Relaxed structures: HfZr3

Films of HfZr3 with (0001) faces were cut to different thicknesses. Each has the bulk's composition, and bare surfaces. The in-plane lattice was held at the bulk's, and all atoms relaxed.

HfZr3 (P63/mmc), relaxed in PBEsol (Quantum ESPRESSO):
{"group": "P6_3/mmc", "cell": {"a": 6.355, "c": 5.09}, "sites": [["Hf", "2d", "1/3", "2/3", 0.75], ["Zr", "6h", 0.1671, 0.3342, 0.25]]}

The (0001) surface of HfZr3 (P63/mmc), 5.1 Å film, relaxed in PBEsol (Quantum ESPRESSO):
8
Lattice="6.3544 0 0 -3.1772 5.5031 0 0 0 15.5418" pbc="T T F"
Zr 0 1.82 6.609
Zr -1.601 4.593 6.609
Zr 1.601 4.593 6.609
Hf 3.177 1.834 6.682
Zr 1.576 0.91 8.933
Zr 4.779 0.91 8.933
Hf 0 3.669 8.859
Zr 3.177 3.683 8.933

The (0001) surface of HfZr3 (P63/mmc), 7.6 Å film, relaxed in PBEsol (Quantum ESPRESSO):
12
Lattice="6.3544 0 0 -3.1772 5.5031 0 0 0 18.0837" pbc="T T F"
Zr 0 1.841 6.586
Hf 3.177 1.834 6.61
Zr -1.583 4.583 6.586
Zr 1.583 4.583 6.586
Zr 1.589 0.917 9.042
Zr 4.765 0.917 9.042
Hf 0 3.669 9.042
Zr 3.177 3.668 9.042
Zr 0 1.841 11.497
Hf 3.177 1.834 11.473
Zr -1.583 4.583 11.497
Zr 1.583 4.583 11.497

The (0001) surface of HfZr3 (P63/mmc), 10.2 Å film, relaxed in PBEsol (Quantum ESPRESSO):
16
Lattice="6.3544 0 0 -3.1772 5.5031 0 0 0 20.6255" pbc="T T F"
Hf 3.177 1.834 6.586
Zr 0 1.858 6.608
Zr -1.568 4.574 6.608
Zr 1.568 4.574 6.608
Zr 1.597 0.922 8.978
Zr 4.757 0.922 8.978
Hf 0 3.669 9.016
Zr 3.177 3.659 8.978
Zr 0 1.844 11.647
Hf 3.177 1.834 11.609
Zr -1.58 4.581 11.647
Zr 1.58 4.581 11.647
Zr 1.609 0.929 14.017
Zr 4.745 0.929 14.017
Zr 3.177 3.645 14.017
Hf 0 3.669 14.04
